Computed properties of Sr2Ca2Cd2P2BiSb (Cm)

Sr2Ca2Cd2P2BiSb was derived from SrCaMgPSb (Cmc21) by replacing 50% of the Sb by Bi in an ordered pattern, then replacing Mg by Cd.

We optimised the atoms and lattice with plane-wave HSE06, keeping the symmetry. For comparison we relaxed it with r2SCAN, r2SCAN+SOC and the hybrid CAM-B3LYP+SOC.

Computing times, on virtual CPUs of a shared AMD EPYC server
Method | k-points | One run
HSE06 | 4×2×4 | 1.8 min on 2 CPUs
r2SCAN | 6×4×6 | 3.1 min on 2 CPUs
r2SCAN+SOC | 6×4×6 | 2.6 min on 4 CPUs
CAM-B3LYP+SOC | 4×2×4 | 3.6 min on 16 CPUs
One run is the wall time to compute the 10-atom cell from scratch, at fixed geometry with those k-points, plus any analysis of its bands, orbitals and charges, which differs between methods. Semilocal runs correct the energies, forces and stresses of HSE06 and CAM-B3LYP+SOC for a coarse k-mesh, and a single run's time leaves them out.

The formation energy's elemental references include orthorhombic P. CAM-B3LYP is a long-range-corrected hybrid that was made for molecules, and leaves out a solid's screening. CAM-B3LYP typically makes a semiconductor's gap 2.5 eV too wide. The HSE06 k-mesh is coarse, which can put its gap about 0.05 eV off.

The crystal is monoclinic (Cm). Its primitive cell in fractional coordinates:
a, b, c = 4.467, 7.718, 8.706 Å; α, β, γ = 90.37°, 75.14°, 90°
Cd 0.4047 0.706 0.1906
Cd 0.5959 0.2095 0.8082
P 0.1682 0.1117 0.6636
P 0.8318 0.6103 0.3364
Ca 0.0373 0.88 0.9253
Ca 0.9653 0.3838 0.0694
Sr 0.2195 0.49 0.5609
Sr 0.7795 0.988 0.441
Bi 0.4257 0.093 0.1487
Sb 0.572 0.589 0.8559

At 0 K, HSE06 finds no imaginary vibration at the zone centre.

Property | HSE06 | r2SCAN | r2SCAN+SOC | CAM-B3LYP+SOC
Band gap (eV) | 0.97 | 0.76 | 0.62 | 3.06
Formation energy (eV/atom) | −0.958 | −1.020 | −1.015 | n/a
Volume per atom (Å³) | 29.01 | 28.95 | 28.92 | 29.26
Harmonic-mean electron mass (m_e) | n/a | 0.157 | n/a | n/a
Harmonic-mean hole mass (m_e) | n/a | 0.32 | n/a | n/a
Highest TO phonon at Γ (cm⁻¹) | 256 | 258 | n/a | n/a

In HSE06 the gap is direct.